Computed properties of Ta4TiAl3 (Fmmm)

This crystal was derived from Ti5Al3 (Fmmm) by replacing 80% of the Ti by Zr in an ordered pattern, then replacing Zr by Ta.

Method
We optimised the atoms and lattice with plane-wave r2SCAN in VASP, keeping the symmetry. For comparison we relaxed it with PBEsol (VASP), the machine-learned potential SevenNet-l3i5 and optPBE-vdW (VASP).

Computing times, on virtual CPUs of a shared Intel Xeon server
Method | k-points | One run
r2SCAN (VASP) | 8×8×8 | not given
r2SCAN (GPAW) | 8×8×8 | 5.9 min on 8 CPUs
PBEsol (VASP) | 8×8×8 | not given
optPBE-vdW (VASP) | 8×8×8 | not given
LAK (VASP) | 8×8×8 | not given
SevenNet-l3i5 | n/a | under 1 s on 1 CPU
PBEsol+DMFT (w2dynamics) | 8×8×8 | not given
One run is the wall time to compute the 8-atom cell from scratch, at fixed geometry with those k-points, plus any analysis of its bands, orbitals and charges, which differs between methods. DMFT's k-points and times are for primitive cells, which can have fewer atoms, and one run covers its bands and all the iterations of its loop.

optPBE-vdW is a nonlocal van der Waals functional whose exchange was fitted to molecular dimers. The density of states is a broadened average over interpolated bands, and can be 20% or more from the value at the Fermi level itself.

Properties
Property | r2SCAN | PBEsol | SevenNet-l3i5 | optPBE-vdW
Formation energy (eV/atom) | −0.201 | −0.157 | −0.221 | −0.162
Volume per atom (Å³) | 16.90 | 16.61 | 17.11 | 17.19
Bulk modulus (GPa) | n/a | n/a | 161 | n/a
Density of states at E_F (states/eV per atom) | 0.83 | 0.87 | n/a | 0.90

It has no band gap in r2SCAN, and the states at the Fermi level are mainly Ta d and Ti d. The force field EAM has no result, as it relaxes the crystal to another structure. Dynamical mean-field theory (PBEsol+DMFT in w2dynamics; U = 3.7 eV and J = 0.57 eV on Ti d) describes the paramagnet at 600 K. Such results depend on U and J. The paramagnet is a Fermi liquid. It has a mass enhancement of 1.1 and no large unscreened d moment.

Stability
At 0 K, SevenNet-l3i5 finds no imaginary vibration in a supercell of 64 atoms.

Structure
The crystal is orthorhombic (Fmmm). Its primitive cell in fractional coordinates:
a, b, c = 7.073, 6.434, 4.999 Å; α, β, γ = 75.26°, 61.62°, 43.12°
Al 0.5 0.5 0.5
Al 0.2492 0.2492 0.7508
Al 0.7508 0.7508 0.2492
Ti 0 0 0
Ta 0.1249 0.1249 0.3751
Ta 0.8751 0.8751 0.6249
Ta 0.3751 0.3751 0.1249
Ta 0.6249 0.6249 0.8751